Relaxed structures: CdZnSeTe

Films of CdZnSeTe with (11-20) faces were cut to different thicknesses. Each has the bulk's composition, and bare surfaces. Indices refer to the conventional cell of the ordered crystal (P3m1). The in-plane lattice was held at the bulk's, and all atoms relaxed.

The (11-20) surface of CdZnSeTe (P3m1), 4.3 Å film, relaxed in PBEsol (VASP):
8
Lattice="7.1305 0 0 0 7.3865 0 0 0 15.1316" pbc="T T F"
Te 4.701 6.245 6.035
Se 0.933 1.151 6.593
Zn 7.005 6.467 7.17
Cd 3.405 0.911 7.338
Cd 3.405 4.604 7.794
Zn 7.005 2.773 7.961
Se 0.933 4.844 8.539
Te 4.701 2.552 9.096

The (11-20) surface of CdZnSeTe (P3m1), 6.4 Å film, relaxed in PBEsol (VASP):
12
Lattice="7.1305 0 0 0 7.3865 0 0 0 17.2631" pbc="T T F"
Te 4.658 5.96 6.145
Se 0.823 1.293 6.541
Cd 3.338 0.846 6.862
Zn 6.983 6.557 7.076
Zn 0.224 2.406 8.632
Te 4.665 2.519 8.632
Se 0.897 4.952 8.632
Cd 3.611 5.131 8.632
Zn 6.983 6.557 10.187
Cd 3.338 0.846 10.401
Se 0.823 1.293 10.722
Te 4.658 5.96 11.118

The (11-20) surface of CdZnSeTe (P3m1), 8.5 Å film, relaxed in PBEsol (VASP):
16
Lattice="7.1305 0 0 0 7.3865 0 0 0 19.3947" pbc="T T F"
Te 4.668 6.037 5.973
Se 0.822 1.245 6.682
Cd 3.334 0.788 7.025
Zn 6.903 6.531 7.155
Cd 3.534 5.046 8.319
Se 0.872 4.928 8.635
Zn 0.186 2.458 8.68
Te 4.637 2.513 8.735
Zn 0.186 6.151 10.714
Te 4.637 6.206 10.66
Se 0.872 1.235 10.76
Cd 3.534 1.353 11.076
Zn 6.903 2.837 12.24
Cd 3.334 4.481 12.369
Se 0.822 4.939 12.713
Te 4.668 2.344 13.422
